Relaxed structures: LiAlP2S6

In a sheet of LiAlP2S6, one P atom in 8 was replaced by Se, Te or Pb. All runs used one cell of 40 atoms, in which the atoms and the in-plane lattice relaxed.

A sheet of LiAlP2S6, relaxed in PBEsol (GPAW):
40
Lattice="12.3001 -0.0018 0 -4.8877 11.2873 0 0 0 15.9722" pbc="T T F"
S 0.698 0.985 6.492
S 6.848 0.984 6.492
S 0.91 4.516 6.547
S 7.06 4.515 6.547
S -1.746 6.629 6.492
S 4.404 6.628 6.492
S -1.534 10.159 6.547
S 4.616 10.158 6.547
S 3.684 2.716 6.692
S 9.834 2.715 6.692
S 1.24 8.359 6.692
S 7.391 8.358 6.692
P -0.59 5.398 7.621
P 5.56 5.397 7.621
P -3.034 11.041 7.621
P 3.116 11.04 7.621
Li 10.884 0.65 7.986
Li 4.734 0.651 7.986
Al 1.596 2.712 7.986
Al 7.746 2.711 7.986
Li 2.29 6.294 7.986
Li 8.44 6.293 7.986
Al -0.848 8.355 7.986
Al 5.302 8.355 7.986
P 10.563 3.649 8.351
P 4.413 3.65 8.351
P 1.969 9.294 8.351
P 8.119 9.293 8.351
S 2.422 0.794 9.28
S 8.572 0.793 9.28
S -0.022 6.437 9.28
S 6.128 6.436 9.28
S -0.332 2.625 9.425
S 5.818 2.624 9.425
S -2.776 8.269 9.425
S 3.374 8.268 9.425
S 2.824 4.222 9.48
S 8.974 4.221 9.48
S 0.38 9.865 9.48
S 6.53 9.864 9.48

Se substituting for P in a sheet of LiAlP2S6, 1 in 8, spin-polarized, relaxed in PBEsol (GPAW):
40
Lattice="12.3248 -0.0842 0 -4.9735 11.4653 0 0 0 15.9722" pbc="T T F"
S -2.108 7.171 6.346
S 6.826 0.91 6.544
S 1.215 4.399 6.489
S 4.416 6.65 6.498
S 0.674 0.974 6.554
S 7.063 4.51 6.579
S 1.163 8.52 6.636
S 4.541 10.261 6.586
S -1.6 10.43 6.599
S 9.822 2.567 6.688
S 3.761 2.678 6.74
S 7.321 8.475 6.722
Se -0.647 5.469 7.238
P 5.567 5.424 7.642
P 3.033 11.14 7.658
P -3.13 11.223 7.679
Al -0.977 8.505 7.92
Li 10.889 0.521 8.029
Al 1.638 2.683 8.016
Al 7.722 2.655 7.993
Li 2.27 6.315 7.972
Li 8.424 6.382 7.983
Al 5.241 8.419 8
Li 4.75 0.611 8.117
P 10.559 3.528 8.317
P 1.886 9.369 8.335
P 4.435 3.667 8.39
P 8.06 9.377 8.401
S -0.122 6.549 9.082
S 8.564 0.737 9.309
S 6.116 6.491 9.29
S 2.393 0.803 9.351
S -0.327 2.71 9.424
S 9.018 4.185 9.442
S 3.292 8.313 9.395
S 5.844 2.648 9.476
S 2.846 4.227 9.519
S -2.856 8.452 9.469
S 0.31 9.909 9.497
S 6.454 9.931 9.519

Te substituting for P in a sheet of LiAlP2S6, 1 in 8, spin-polarized, relaxed in PBEsol (GPAW):
40
Lattice="12.371 -0.0856 0 -4.9942 11.5341 0 0 0 15.9722" pbc="T T F"
S -2.176 7.368 6.272
S 1.433 4.388 6.398
S 4.446 6.683 6.512
S 6.81 0.886 6.612
S 0.684 0.979 6.556
S 7.08 4.518 6.597
S 1.156 8.637 6.626
S 4.536 10.32 6.626
S -1.594 10.544 6.641
S 9.792 2.484 6.691
S 7.319 8.554 6.728
S 3.844 2.643 6.783
Te -0.666 5.511 6.941
P 5.592 5.45 7.656
P 3.03 11.199 7.708
P -3.154 11.306 7.702
Al -0.981 8.591 7.92
Li 10.92 0.512 8.048
Al 7.736 2.645 8.022
Al 1.665 2.7 7.997
Li 2.297 6.325 8.005
Li 8.439 6.446 7.969
Al 5.251 8.464 8.018
Li 4.768 0.605 8.214
P 10.578 3.526 8.26
P 4.472 3.683 8.421
P 1.885 9.419 8.356
P 8.079 9.445 8.406
S -0.134 6.593 8.976
S 6.144 6.535 9.294
S 8.585 0.725 9.356
S 2.366 0.823 9.376
S -0.321 2.754 9.371
S 9.053 4.188 9.414
S 3.288 8.337 9.397
S 5.88 2.691 9.53
S 2.862 4.232 9.527
S -2.874 8.502 9.45
S 0.312 9.943 9.531
S 6.477 9.981 9.538

Pb substituting for P in a sheet of LiAlP2S6, 1 in 8, spin-polarized, relaxed in PBEsol (GPAW):
40
Lattice="12.3778 -0.0441 0 -4.9577 11.5277 0 0 0 15.9722" pbc="T T F"
S -1.96 7.296 6.184
S 1.338 4.323 6.257
S 0.683 0.951 6.515
S 4.461 6.714 6.522
S 6.844 0.937 6.587
S 4.589 10.353 6.609
S -1.567 10.49 6.616
S 3.859 2.686 6.719
S 7.128 4.561 6.657
S 1.228 8.629 6.658
S 7.337 8.592 6.706
S 9.792 2.555 6.781
Pb -0.612 5.508 7.111
P 5.603 5.489 7.678
P 3.081 11.225 7.684
P -3.114 11.283 7.669
Li 8.486 6.557 7.804
Al 1.651 2.715 7.9
Al -0.916 8.563 7.945
Li 2.296 6.404 8.013
Al 5.284 8.5 8.017
Li 10.956 0.531 8.052
Li 4.758 0.63 8.127
Al 7.701 2.666 8.074
P 10.541 3.515 8.429
P 4.45 3.709 8.38
P 1.931 9.468 8.371
P 8.114 9.47 8.384
S -0.034 6.757 9.199
S 8.592 0.745 9.347
S 2.382 0.842 9.316
S 6.162 6.575 9.305
S -0.288 2.666 9.399
S 2.814 4.26 9.444
S -2.854 8.446 9.403
S 3.343 8.41 9.423
S 5.813 2.69 9.523
S 6.522 10.011 9.531
S 0.367 10.062 9.513
S 8.991 4.08 9.591
